Monoclinic Na4Eu2SnAs4 from first principles

The starting structure is Materials Project mp-1221218.

VASP relaxed the atoms and the lattice in PBE+U, with PBE PAW potentials (Na_pv, As, Sn_d, Eu), a 520 eV cutoff, Gaussian smearing of 0.1 eV, U = 6 eV on Eu f and 3×3×4 k-points along the computed cell's own vectors. The spins are collinear and spin–orbit coupling is left out, so no moment has an orbital part. An atom's moment is the part within a sphere round it, so the atoms' moments needn't add up to the cell's. In a test, a search of spin orders like the one below ended with antiparallel spins for three in four known antiferromagnets, and with parallel ones for seven in eight ferromagnets.

Computing times, on virtual CPUs of a shared server
Method | k-points | Work | Runs | Total CPU time
PBE+U (VASP) | 3×3×4 | 1 cell of 22 atoms, relaxed | 6 | 32 h
A total includes any relaxation, mostly from another method's geometry, and further runs for band edges, spin states, other properties or references, whose cells and meshes can differ.

The PBE+U formation energy is against the pure elements, each relaxed by the same method, and has no fitted corrections. In a test on known compounds, such values lay typically 0.05 eV per atom from measured enthalpies, and over 0.18 in one case of ten. It doesn't show whether the crystal is stable against other compounds.

The crystal is monoclinic (Cc). Its 22-atom cell in fractional coordinates:
a, b, c = 9.828, 9.828, 7.511 Å; α, β, γ = 90.89°, 90.89°, 119.96°
Na 0.5309 0.0674 0.3776
Na 0.0674 0.5309 0.8776
Na 0.1381 0.2848 0.1797
Na 0.7035 0.8607 0.2293
Na 0.1533 0.8576 0.2102
Na 0.8607 0.7035 0.7293
Na 0.2848 0.1381 0.6797
Na 0.8576 0.1533 0.7102
As 0.3388 0.6625 0.1439
As 0.6625 0.3388 0.6439
As 0.8098 0.6311 0.1258
As 0.3716 0.1862 0.0882
As 0.8068 0.18 0.1071
As 0.1862 0.3716 0.5882
As 0.6311 0.8098 0.6258
As 0.18 0.8068 0.6071
Sn 0.3394 0.6748 0.4992
Sn 0.6748 0.3394 0.9992
Eu 0.9477 0.4704 0.3827
Eu 0.5176 0.4677 0.3732
Eu 0.4704 0.9477 0.8827
Eu 0.4677 0.5176 0.8732

Spin moments in μB, in the same order of atoms:
PBE+U: 0.00 0.00 0.00 0.00 0.00 0.00 0.00 0.00 −0.01 −0.02 −0.03 −0.01 0.00 −0.02 −0.01 0.00 0.00 0.00 6.74 6.75 −6.75 6.74

Net spin moment of the 22-atom cell: PBE+U gives 14.00 μB
Formation energy: PBE+U gives −0.666 eV/atom
Volume: PBE+U gives 28.56 Å³ per atom

In PBE+U the state given has antiparallel spins that don't cancel, and a gap at the computed k-points. Its spins started with sizes of 7 μB on Eu. The crystal was first relaxed from a start with parallel spins, and two other patterns of signs were then tried at that geometry. The lower lay 1 meV per atom of Eu below the first state, so it was relaxed in its turn and is the one given. The first had parallel spins, with a net moment of 28.00 μB for this cell. So small a difference leaves the true order open. The relaxation kept the symmetry of the atoms and their starting spins. Any distortions of under 0.02 Å were then averaged out.